Relaxed structures: Mg3Sc3Pd2Au

The outermost plane of Mg on both faces of a (10-10) film of Mg3Sc3Pd2Au was replaced by Ca, Cd or In. The film has 18 atoms in its cell. They relaxed, at the in-plane lattice that an earlier step gave it.

A (10-10) film of Mg3Sc3Pd2Au, about 12 Å thick (on the ordered crystal's own axes), relaxed in PBEsol:
18
Lattice="7.1861 0 0 0 3.8501 0 0 0 24.3297" pbc="T T F"
Sc 1.77 0 6.763
Mg 4.593 1.925 7.131
Pd 0.057 1.925 7.229
Au 3.653 0 8.842
Sc 6.591 0 9.13
Mg 1.806 1.925 9.197
Mg 4.532 1.925 10.57
Pd 0.006 1.925 11.208
Sc 2.143 0 11.645
Sc 5.736 0 12.685
Pd 3.599 1.925 13.122
Mg 0.939 1.925 13.76
Mg 5.4 1.925 15.133
Sc 2.998 0 15.2
Au 0.06 0 15.488
Pd 3.65 1.925 17.101
Mg 1 1.925 17.198
Sc 5.363 0 17.567

A (10-10) film of Mg3Sc3Pd2Au, about 12 Å thick (on the ordered crystal's own axes), with Ca for the outermost Mg, relaxed in PBEsol:
18
Lattice="7.1861 0 0 0 3.8501 0 0 0 23.8045" pbc="T T F"
Ca 4.606 1.925 6.352
Sc 1.644 0 6.46
Pd 0.05 1.925 7.075
Au 3.699 0 8.459
Sc 6.59 0 8.922
Mg 1.866 1.925 8.948
Mg 4.526 1.925 10.256
Pd 0.022 1.925 10.966
Sc 2.149 0 11.429
Sc 5.742 0 12.376
Pd 3.615 1.925 12.839
Mg 0.933 1.925 13.548
Sc 2.997 0 14.883
Mg 5.459 1.925 14.857
Au 0.106 0 15.345
Pd 3.643 1.925 16.729
Sc 5.237 0 17.344
Ca 1.013 1.925 17.453

A (10-10) film of Mg3Sc3Pd2Au, about 12 Å thick (on the ordered crystal's own axes), with Cd for the outermost Mg, relaxed in PBEsol:
18
Lattice="7.1861 0 0 0 3.8501 0 0 0 23.8045" pbc="T T F"
Sc 1.923 0 6.514
Pd 0.095 1.925 6.885
Cd 4.55 1.925 6.851
Au 3.594 0 8.751
Sc 6.547 0 8.768
Mg 1.754 1.925 8.916
Mg 4.547 1.925 10.353
Pd 7.182 1.925 10.921
Sc 2.146 0 11.366
Sc 5.739 0 12.439
Pd 3.589 1.925 12.884
Mg 0.954 1.925 13.451
Mg 5.347 1.925 14.888
Sc 2.954 0 15.036
Au 0.001 0 15.053
Pd 3.688 1.925 16.919
Cd 0.956 1.925 16.954
Sc 5.516 0 17.29

A (10-10) film of Mg3Sc3Pd2Au, about 12 Å thick (on the ordered crystal's own axes), with In for the outermost Mg, relaxed in PBEsol:
18
Lattice="7.1861 0 0 0 3.8501 0 0 0 23.8045" pbc="T T F"
Sc 1.991 0 6.491
In 4.509 1.925 6.756
Pd 0.049 1.925 6.881
Sc 6.515 0 8.7
Au 3.59 0 8.795
Mg 1.752 1.925 8.886
Mg 4.566 1.925 10.348
Pd 0.022 1.925 10.915
Sc 2.156 0 11.376
Sc 5.749 0 12.429
Pd 3.615 1.925 12.889
Mg 0.973 1.925 13.456
Mg 5.345 1.925 14.919
Au 7.183 0 15.01
Sc 2.922 0 15.105
Pd 3.642 1.925 16.924
In 0.916 1.925 17.048
Sc 5.584 0 17.314
